Mn2NiCd3 (P4/mmm)

This crystal was derived from Mn2NiZn3 (P4/mmm; itself made from MnZn by substitution) by replacing Zn by Cd.

Structure relaxed by PBEsol in the program VASP. Relaxed separately: the machine-learned potential MACE-MPA-0.

Computing times, on virtual CPUs of a shared server
Method | k-points | One run
PBEsol (VASP) | 11×11×2 | 3.4 min on 12 CPUs
MACE-MPA-0 | n/a | under 1 s on 1 CPU
One run is the wall time to compute the 12-atom cell from scratch, at fixed geometry with those k-points, plus any analysis of its bands, orbitals and charges, which differs between methods.

The density of states is a broadened average over interpolated bands, and can be 20% or more from the value at the Fermi level itself. The formation energy's elemental references include antiferromagnetic fcc Mn. The spins were started parallel, and another order may lie lower.

Property | Method and value
Formation energy (eV/atom) | PBEsol gives 0.253, MACE-MPA-0 gives 0.193
Spin moment per atom (μB) | PBEsol gives 1.12
Volume per atom (Å³) | PBEsol gives 15.82, MACE-MPA-0 gives 16.96
Bulk modulus (GPa) | MACE-MPA-0 gives 80
Density of states within 0.4 eV of E_F (states/eV per atom) | PBEsol gives 0.75

It has no band gap in PBEsol, and the states at the Fermi level are mainly Mn d.

At 0 K, MACE-MPA-0 finds a vibration that is very soft or unstable. In PBEsol it is unstable against its elements.

data_Mn2NiCd3
_symmetry_space_group_name_H-M 'P4/mmm'
_symmetry_Int_Tables_number 123
_cell_length_a 2.899
_cell_length_b 2.899
_cell_length_c 22.588
_cell_angle_alpha 90
_cell_angle_beta 90
_cell_angle_gamma 90
loop_
_atom_site_label
_atom_site_fract_x
_atom_site_fract_y
_atom_site_fract_z
Mn1 0 0 0.2395
Mn2 0 0 0.4132
Ni1 0 0 0.0761
Cd1 0.5 0.5 0
Cd2 0.5 0.5 0.1524
Cd3 0.5 0.5 0.3263
Cd4 0.5 0.5 0.5